Relaxed structures: In3As2Sb

Biaxial strain was applied to In3As2Sb in the (001) plane. Positive strain is tensile. Indices refer to the conventional cell of the ordered crystal (Immm). On the cubic axes of the simpler crystal in which As and Sb aren't told apart, (001) is of the type {110}. The atoms and the rest of the lattice relaxed, so that the only stress is the imposed one.

In3As2Sb (Immm), unstable to distortion according to a learned potential, relaxed in PBEsol (VASP):
{"group": "Immm", "cell": {"a": 3.994, "b": 5.8, "c": 12.562}, "sites": [["As", "4i", 0, 0, 0.1631], ["In", "2b", 0, 0.5, 0.5], ["In", "4j", 0, 0.5, 0.183], ["Sb", "2c", 0, 0, 0.5]]}

In3As2Sb (Immm), unstable to distortion according to a learned potential, relaxed in LDA (our DFT code):
{"group": "Immm", "cell": {"a": 3.968, "b": 5.744, "c": 12.395}, "sites": [["As", "4i", 0, 0, 0.1635], ["In", "2b", 0, 0.5, 0.5], ["In", "4j", 0, 0.5, 0.1824], ["Sb", "2c", 0, 0, 0.5]]}

In3As2Sb (Immm), unstable to distortion according to a learned potential, relaxed in HSE06 (our DFT code):
{"group": "Immm", "cell": {"a": 4.003, "b": 5.838, "c": 12.638}, "sites": [["As", "4i", 0, 0, 0.1636], ["In", "2b", 0, 0.5, 0.5], ["In", "4j", 0, 0.5, 0.1846], ["Sb", "2c", 0, 0, 0.5]]}

In3As2Sb (Immm), unstable to distortion according to a learned potential, relaxed in HISS (our DFT code):
{"group": "Immm", "cell": {"a": 3.982, "b": 5.808, "c": 12.584}, "sites": [["As", "4i", 0, 0, 0.1641], ["In", "2b", 0, 0.5, 0.5], ["In", "4j", 0, 0.5, 0.1854], ["Sb", "2c", 0, 0, 0.5]]}

In3As2Sb (Immm), +1% biaxial strain in the (001) plane, relaxed in r2SCAN (our DFT code):
{"group": "Immm", "cell": {"a": 4.073, "b": 5.909, "c": 12.462}, "sites": [["As", "4i", 0, 0, 0.1648], ["In", "2b", 0, 0.5, 0.5], ["In", "4j", 0, 0.5, 0.1828], ["Sb", "2c", 0, 0, 0.5]]}

In3As2Sb (Immm), +1% biaxial strain in the (001) plane, relaxed in PBEsol (VASP):
{"group": "Immm", "cell": {"a": 4.034, "b": 5.858, "c": 12.42}, "sites": [["As", "4i", 0, 0, 0.1636], ["In", "2b", 0, 0.5, 0.5], ["In", "4j", 0, 0.5, 0.1825], ["Sb", "2c", 0, 0, 0.5]]}

In3As2Sb (Immm), +1% biaxial strain in the (001) plane, relaxed in LDA (our DFT code):
{"group": "Immm", "cell": {"a": 4.008, "b": 5.801, "c": 12.255}, "sites": [["As", "4i", 0, 0, 0.164], ["In", "2b", 0, 0.5, 0.5], ["In", "4j", 0, 0.5, 0.1818], ["Sb", "2c", 0, 0, 0.5]]}

In3As2Sb (Immm), +1% biaxial strain in the (001) plane, relaxed in HSE06 (our DFT code):
{"group": "Immm", "cell": {"a": 4.043, "b": 5.896, "c": 12.514}, "sites": [["As", "4i", 0, 0, 0.164], ["In", "2b", 0, 0.5, 0.5], ["In", "4j", 0, 0.5, 0.1842], ["Sb", "2c", 0, 0, 0.5]]}

In3As2Sb (Immm), +1% biaxial strain in the (001) plane, relaxed in HISS (our DFT code):
{"group": "Immm", "cell": {"a": 4.021, "b": 5.866, "c": 12.473}, "sites": [["As", "4i", 0, 0, 0.1645], ["In", "2b", 0, 0.5, 0.5], ["In", "4j", 0, 0.5, 0.185], ["Sb", "2c", 0, 0, 0.5]]}

In3As2Sb (Immm), +2% biaxial strain in the (001) plane, relaxed in r2SCAN (our DFT code):
{"group": "Immm", "cell": {"a": 4.113, "b": 5.968, "c": 12.345}, "sites": [["As", "4i", 0, 0, 0.1653], ["In", "2b", 0, 0.5, 0.5], ["In", "4j", 0, 0.5, 0.1823], ["Sb", "2c", 0, 0, 0.5]]}

In3As2Sb (Immm), +2% biaxial strain in the (001) plane, relaxed in PBEsol (VASP):
{"group": "Immm", "cell": {"a": 4.074, "b": 5.916, "c": 12.286}, "sites": [["As", "4i", 0, 0, 0.1642], ["In", "2b", 0, 0.5, 0.5], ["In", "4j", 0, 0.5, 0.1819], ["Sb", "2c", 0, 0, 0.5]]}

In3As2Sb (Immm), +2% biaxial strain in the (001) plane, relaxed in LDA (our DFT code):
{"group": "Immm", "cell": {"a": 4.047, "b": 5.859, "c": 12.129}, "sites": [["As", "4i", 0, 0, 0.1645], ["In", "2b", 0, 0.5, 0.5], ["In", "4j", 0, 0.5, 0.1814], ["Sb", "2c", 0, 0, 0.5]]}

In3As2Sb (Immm), +2% biaxial strain in the (001) plane, relaxed in HSE06 (our DFT code):
{"group": "Immm", "cell": {"a": 4.083, "b": 5.955, "c": 12.374}, "sites": [["As", "4i", 0, 0, 0.1647], ["In", "2b", 0, 0.5, 0.5], ["In", "4j", 0, 0.5, 0.1833], ["Sb", "2c", 0, 0, 0.5]]}

In3As2Sb (Immm), +2% biaxial strain in the (001) plane, relaxed in HISS (our DFT code):
{"group": "Immm", "cell": {"a": 4.061, "b": 5.924, "c": 12.348}, "sites": [["As", "4i", 0, 0, 0.165], ["In", "2b", 0, 0.5, 0.5], ["In", "4j", 0, 0.5, 0.1841], ["Sb", "2c", 0, 0, 0.5]]}

In3As2Sb (Immm), +3% biaxial strain in the (001) plane, relaxed in r2SCAN (our DFT code):
{"group": "Immm", "cell": {"a": 4.153, "b": 6.026, "c": 12.235}, "sites": [["As", "4i", 0, 0, 0.1657], ["In", "2b", 0, 0.5, 0.5], ["In", "4j", 0, 0.5, 0.1817], ["Sb", "2c", 0, 0, 0.5]]}

In3As2Sb (Immm), +3% biaxial strain in the (001) plane, relaxed in PBEsol (VASP):
{"group": "Immm", "cell": {"a": 4.114, "b": 5.974, "c": 12.166}, "sites": [["As", "4i", 0, 0, 0.1646], ["In", "2b", 0, 0.5, 0.5], ["In", "4j", 0, 0.5, 0.1814], ["Sb", "2c", 0, 0, 0.5]]}

In3As2Sb (Immm), +3% biaxial strain in the (001) plane, relaxed in LDA (our DFT code):
{"group": "Immm", "cell": {"a": 4.087, "b": 5.916, "c": 12.014}, "sites": [["As", "4i", 0, 0, 0.1649], ["In", "2b", 0, 0.5, 0.5], ["In", "4j", 0, 0.5, 0.181], ["Sb", "2c", 0, 0, 0.5]]}

In3As2Sb (Immm), +3% biaxial strain in the (001) plane, relaxed in HSE06 (our DFT code):
{"group": "Immm", "cell": {"a": 4.123, "b": 6.013, "c": 12.231}, "sites": [["As", "4i", 0, 0, 0.1654], ["In", "2b", 0, 0.5, 0.5], ["In", "4j", 0, 0.5, 0.1822], ["Sb", "2c", 0, 0, 0.5]]}

In3As2Sb (Immm), +3% biaxial strain in the (001) plane, relaxed in HISS (our DFT code):
{"group": "Immm", "cell": {"a": 4.101, "b": 5.982, "c": 12.197}, "sites": [["As", "4i", 0, 0, 0.1658], ["In", "2b", 0, 0.5, 0.5], ["In", "4j", 0, 0.5, 0.1827], ["Sb", "2c", 0, 0, 0.5]]}

In3As2Sb (Immm), +3% biaxial strain in the (001) plane, other dimensions held, relaxed in r2SCAN (our DFT code):
{"group": "Immm", "cell": {"a": 4.153, "b": 6.026, "c": 12.583}, "sites": [["As", "4i", 0, 0, 0.1658], ["In", "2b", 0, 0.5, 0.5], ["In", "4j", 0, 0.5, 0.1833], ["Sb", "2c", 0, 0, 0.5]]}

In3As2Sb (Immm), +3% biaxial strain in the (001) plane, other dimensions held, relaxed in PBEsol (VASP):
{"group": "Immm", "cell": {"a": 4.114, "b": 5.974, "c": 12.562}, "sites": [["As", "4i", 0, 0, 0.1645], ["In", "2b", 0, 0.5, 0.5], ["In", "4j", 0, 0.5, 0.183], ["Sb", "2c", 0, 0, 0.5]]}

In3As2Sb (Immm), +3% biaxial strain in the (001) plane, other dimensions held, relaxed in LDA (our DFT code):
{"group": "Immm", "cell": {"a": 4.087, "b": 5.916, "c": 12.394}, "sites": [["As", "4i", 0, 0, 0.1649], ["In", "2b", 0, 0.5, 0.5], ["In", "4j", 0, 0.5, 0.1822], ["Sb", "2c", 0, 0, 0.5]]}

In3As2Sb (Immm), +3% biaxial strain in the (001) plane, other dimensions held, relaxed in HSE06 (our DFT code):
{"group": "Immm", "cell": {"a": 4.123, "b": 6.013, "c": 12.638}, "sites": [["As", "4i", 0, 0, 0.165], ["In", "2b", 0, 0.5, 0.5], ["In", "4j", 0, 0.5, 0.1847], ["Sb", "2c", 0, 0, 0.5]]}

In3As2Sb (Immm), +3% biaxial strain in the (001) plane, other dimensions held, relaxed in HISS (our DFT code):
{"group": "Immm", "cell": {"a": 4.101, "b": 5.982, "c": 12.584}, "sites": [["As", "4i", 0, 0, 0.1655], ["In", "2b", 0, 0.5, 0.5], ["In", "4j", 0, 0.5, 0.1856], ["Sb", "2c", 0, 0, 0.5]]}
